Crystal record: Nb3Ir2PdZnIn2 (Amm2)

This crystal was modelled from Zr3Ir2PdZnIn2 (Amm2) by replacing Zr by Nb.

Structure relaxed by r2SCAN in the program VASP. Relaxed separately: PBEsol (VASP) and the machine-learned potential MACE-MPA-0.

Computing times, on virtual CPUs of a shared Intel Xeon server
Method | k-points | One run
r2SCAN (VASP) | 10×5×5 | not given
r2SCAN (GPAW) | 10×5×5 | 5.4 min on 8 CPUs
PBEsol (VASP) | 10×5×5 | not given
MACE-MPA-0 | n/a | under 1 s on 1 CPU
One run is the wall time to compute the 9-atom cell from scratch, at fixed geometry with those k-points, plus any analysis of its bands, orbitals and charges, which differs between methods.

The density of states is a broadened average over interpolated bands, and can be 20% or more from the value at the Fermi level itself.

The crystal is orthorhombic (Amm2). Its primitive cell in extended XYZ format, in Å:
9
Lattice="2.9584 0 0 0 6.59 3.8631 0 -6.59 3.8631" pbc="T T T"
Zn 1.479 0 2.195
Nb 0 0 7.568
Nb 0 2.451 2.977
Nb 0 -2.451 2.977
Pd 0 0 4.301
In 1.479 1.835 5.618
In 1.479 -1.835 5.618
Ir 1.479 -4.376 4.515
Ir 1.479 4.376 4.515

At 0 K, MACE-MPA-0 finds no imaginary vibration in a supercell of 36 atoms.

Method | Formation energy (eV/atom) | Volume per atom (Å³) | Bulk modulus (GPa) | Density of states at E_F (states/eV per atom)
r2SCAN | −0.407 | 16.74 | n/a | 0.43
PBEsol | −0.359 | 16.37 | n/a | 0.47
MACE-MPA-0 | −0.338 | 16.81 | 167 | n/a

It has no band gap in r2SCAN.